Relaxed structures: InTe

The amount of Si in InTe was varied, by putting it in place of one In atom (4-fold site) in cells of 32 and 8 atoms. In each cell the atoms and the lattice relaxed.

InTe (I4/mcm), relaxed in revTPSS (VASP):
{"group": "I4/mcm", "cell": {"a": 8.328, "c": 7.108}, "sites": [["In", "4a", 0, 0, 0.25], ["In", "4b", 0, 0.5, 0.25], ["Te", "8h", 0.1884, 0.3116, 0.5]]}

InTe (I4/mcm), relaxed in rMS-RPBEl (VASP):
{"group": "I4/mcm", "cell": {"a": 8.613, "c": 7.201}, "sites": [["In", "4a", 0, 0, 0.25], ["In", "4b", 0, 0.5, 0.25], ["Te", "8h", 0.1806, 0.3194, 0.5]]}

Si substituting for In (4-fold site) in InTe (I4/mcm), 6.25% Si, relaxed in r2SCAN (our DFT code):
{"group": "I-4m2", "cell": {"a": 12.176, "c": 14.265}, "sites": [["In", "2a", 0, 0, 0], ["In", "2b", 0, 0, 0.5], ["In", "2d", 0, 0.5, 0.75], ["In", "4e", 0, 0, 0.2512], ["In", "4f", 0, 0.5, 0.0024], ["In", "8g", 0.2422, 0.2422, 0], ["In", "8h", 0.2469, 0.2531, 0.75], ["Si", "2c", 0, 0.5, 0.25], ["Te", "8i", 0, 0.1811, 0.1251], ["Te", "8i", 0, 0.1817, 0.624], ["Te", "8i", 0, 0.3195, 0.8769], ["Te", "8i", 0, 0.3313, 0.3592]]}

Si substituting for In (4-fold site) in InTe (I4/mcm), 6.25% Si, relaxed in PBEsol (our DFT code):
{"group": "I-4m2", "cell": {"a": 11.768, "c": 14.008}, "sites": [["In", "2a", 0, 0, 0], ["In", "2b", 0, 0, 0.5], ["In", "2d", 0, 0.5, 0.75], ["In", "4e", 0, 0, 0.2509], ["In", "4f", 0, 0.5, 0.0012], ["In", "8g", 0.2464, 0.2464, 0], ["In", "8h", 0.2468, 0.2532, 0.75], ["Si", "2c", 0, 0.5, 0.25], ["Te", "8i", 0, 0.1898, 0.1257], ["Te", "8i", 0, 0.1904, 0.6236], ["Te", "8i", 0, 0.3108, 0.8767], ["Te", "8i", 0, 0.3235, 0.3604]]}

Si substituting for In (4-fold site) in InTe (I4/mcm), 6.25% Si, relaxed in rMS-RPBEl (VASP):
{"group": "I-4m2", "cell": {"a": 12.172, "c": 14.233}, "sites": [["In", "2a", 0, 0, 0], ["In", "2b", 0, 0, 0.5], ["In", "2d", 0, 0.5, 0.75], ["In", "4e", 0, 0, 0.2519], ["In", "4f", 0, 0.5, 0.0026], ["In", "8g", 0.2404, 0.2404, 0], ["In", "8h", 0.2458, 0.2542, 0.75], ["Si", "2c", 0, 0.5, 0.25], ["Te", "8i", 0, 0.183, 0.1258], ["Te", "8i", 0, 0.1837, 0.6239], ["Te", "8i", 0, 0.3174, 0.8774], ["Te", "8i", 0, 0.3307, 0.3577]]}

Si substituting for In (4-fold site) in InTe (I4/mcm), 6.25% Si, relaxed in HSE06 (VASP):
{"group": "I-4m2", "cell": {"a": 12.064, "c": 14.186}, "sites": [["In", "2a", 0, 0, 0], ["In", "2b", 0, 0, 0.5], ["In", "2d", 0, 0.5, 0.75], ["In", "4e", 0, 0, 0.251], ["In", "4f", 0, 0.5, 0.0021], ["In", "8g", 0.2446, 0.2446, 0], ["In", "8h", 0.2469, 0.2531, 0.75], ["Si", "2c", 0, 0.5, 0.25], ["Te", "8i", 0, 0.1826, 0.1255], ["Te", "8i", 0, 0.1833, 0.6239], ["Te", "8i", 0, 0.3181, 0.8769], ["Te", "8i", 0, 0.3303, 0.3592]]}

Si substituting for In (4-fold site) in InTe (I4/mcm), 6.25% Si, relaxed in LDA (SIESTA):
{"group": "I-4m2", "cell": {"a": 11.635, "c": 14.008}, "sites": [["In", "2a", 0, 0, 0], ["In", "2b", 0, 0, 0.5], ["In", "2d", 0, 0.5, 0.75], ["In", "4e", 0, 0, 0.2507], ["In", "4f", 0, 0.5, 0.0016], ["In", "8g", 0.247, 0.247, 0], ["In", "8h", 0.2473, 0.2527, 0.75], ["Si", "2c", 0, 0.5, 0.25], ["Te", "8i", 0, 0.1919, 0.126], ["Te", "8i", 0, 0.1921, 0.6237], ["Te", "8i", 0, 0.3087, 0.8767], ["Te", "8i", 0, 0.3195, 0.3622]]}

Si substituting for In (4-fold site) in InTe (I4/mcm), 25% Si, relaxed in r2SCAN (our DFT code):
{"group": "I-42m", "cell": {"a": 8.412, "c": 7.228}, "sites": [["In", "2a", 0, 0, 0], ["In", "4c", 0, 0.5, 0], ["Si", "2b", 0, 0, 0.5], ["Te", "8i", 0.1742, 0.1742, 0.2896]]}

Si substituting for In (4-fold site) in InTe (I4/mcm), 25% Si, relaxed in PBEsol (our DFT code):
{"group": "I-42m", "cell": {"a": 8.163, "c": 7.054}, "sites": [["In", "2a", 0, 0, 0], ["In", "4c", 0, 0.5, 0], ["Si", "2b", 0, 0, 0.5], ["Te", "8i", 0.1814, 0.1814, 0.2833]]}

Si substituting for In (4-fold site) in InTe (I4/mcm), 25% Si, relaxed in LDA (GPAW):
{"group": "I-42m", "cell": {"a": 8.037, "c": 6.968}, "sites": [["In", "2a", 0, 0, 0], ["In", "4c", 0, 0.5, 0], ["Si", "2b", 0, 0, 0.5], ["Te", "8i", 0.1831, 0.1831, 0.2807]]}

Si substituting for In (4-fold site) in InTe (I4/mcm), 25% Si, relaxed in revTPSS (VASP):
{"group": "I-42m", "cell": {"a": 8.141, "c": 7.155}, "sites": [["In", "2a", 0, 0, 0], ["In", "4c", 0, 0.5, 0], ["Si", "2b", 0, 0, 0.5], ["Te", "8i", 0.1818, 0.1818, 0.2855]]}

Si substituting for In (4-fold site) in InTe (I4/mcm), 25% Si, relaxed in rMS-RPBEl (VASP):
{"group": "I-42m", "cell": {"a": 8.432, "c": 7.186}, "sites": [["In", "2a", 0, 0, 0], ["In", "4c", 0, 0.5, 0], ["Si", "2b", 0, 0, 0.5], ["Te", "8i", 0.1749, 0.1749, 0.2895]]}

Si substituting for In (4-fold site) in InTe (I4/mcm), 25% Si, relaxed in HSE06 (VASP):
{"group": "I-42m", "cell": {"a": 8.384, "c": 7.193}, "sites": [["In", "2a", 0, 0, 0], ["In", "4c", 0, 0.5, 0], ["Si", "2b", 0, 0, 0.5], ["Te", "8i", 0.1743, 0.1743, 0.2899]]}
